Computed properties of YAg2Pb2 (I4/mmm)

YAg2Pb2 was built from YAg2Si2 (I4/mmm) by replacing Si by Pb.

How was it computed?
r2SCAN: meta-GGA DFT (VASP), gave the structure
PBEsol: plane-wave DFT (VASP), relaxed for itself
PET-OMAD-S: machine-learned potential, relaxed for itself
SCAN+rVV10: meta-GGA DFT (VASP), relaxed for itself

Computing times, on virtual CPUs of a shared AMD EPYC server
Method | k-points | One run
r2SCAN (VASP) | 9×9×9 | 3.1 min on 2 CPUs
PBEsol (VASP) | 9×9×9 | 2.6 min on 1 CPU
SCAN+rVV10 (VASP) | 9×9×9 | 3.2 min on 4 CPUs
HSE12s (VASP) | 8×8×8 | 38 min on 16 CPUs
HSE06 (VASP) | 8×8×8 | 40 min on 16 CPUs
PET-OMAD-S | n/a | under 1 s on 1 CPU
One run is the wall time to compute the 5-atom cell from scratch, at fixed geometry with those k-points, plus any analysis of its bands, orbitals and charges, which differs between methods. HSE12s (VASP) takes its exact exchange from every second k-point along each axis. HSE06 (VASP) takes its exact exchange from every second k-point along each axis.

A machine-learned potential finds that this structure, once disturbed, distorts and gains at least 130 meV per atom. SCAN+rVV10 is the meta-GGA SCAN with nonlocal correlation for dispersion forces. The density of states is a broadened average over interpolated bands, and can be 20% or more from the value at the Fermi level itself.

Where are the atoms?
Tetragonal, I4/mmm (No. 139), with a = 4.362 Å, c = 13.290 Å
Pb 4e (0, 0, 0.3900)
Y 2a (0, 0, 0)
Ag 4d (0, 1/2, 1/4)

What does the calculation predict?
Property | r2SCAN | PBEsol | PET-OMAD-S | SCAN+rVV10
Formation energy (eV/atom) | −0.134 | −0.082 | −0.083 | −0.195
Volume per atom (Å³) | 25.28 | 24.43 | 24.37 | 24.46
Bulk modulus (GPa) | 63 | 66 | 64 | n/a
Density of states at E_F (states/eV per atom) | 0.31 | 0.35 | n/a | 0.28
Shear modulus (GPa) | 12 | 11 | 10 | n/a
Debye temperature from elasticity (K) | 129 | 125 | 116 | n/a
Highest phonon at Γ (cm⁻¹) | n/a | 144 | 137 | n/a

It has no band gap in r2SCAN. It has none in HSE12s or HSE06 either. Local-orbital BLYP in the program SIESTA disagrees on the volume per atom, giving 28.12 Å³.

What is known of its stability?
At 0 K, PBEsol finds no imaginary vibration at the zone centre, though PET-OMAD-S finds it unstable, with imaginary vibration in a supercell of 20 atoms (down to 28i cm⁻¹).